Relaxed structures: Cs2NaTbCl6

In Cs2NaTbCl6, one Cl atom in 18 was replaced by O, S or Br. All runs used one cell of 30 atoms, in which the atoms and the lattice relaxed.

Br substituting for Cl in Cs2NaTbCl6 (Fm-3m), 1 in 18, spin-polarized, relaxed in PBEsol:
{"group": "Fmm2", "cell": {"a": 10.676, "b": 32.019, "c": 10.79}, "sites": [["Br", "4a", 0, 0, 0.917], ["Cl", "4a", 0, 0, 0.4131], ["Cl", "8c", 0, 0.0817, 0.1722], ["Cl", "8c", 0, 0.0854, 0.662], ["Cl", "8c", 0, 0.166, 0.9098], ["Cl", "8c", 0, 0.1679, 0.423], ["Cl", "8c", 0, 0.2485, 0.6677], ["Cl", "8d", 0.2448, 0, 0.1683], ["Cl", "16e", 0.2451, 0.1669, 0.6666], ["Cs", "8b", 0.25, 0.25, 0.4166], ["Cs", "16e", 0.2491, 0.0843, 0.417], ["Na", "4a", 0, 0, 0.6582], ["Na", "8c", 0, 0.1667, 0.1666], ["Tb", "4a", 0, 0, 0.1725], ["Tb", "8c", 0, 0.1669, 0.6663]]}
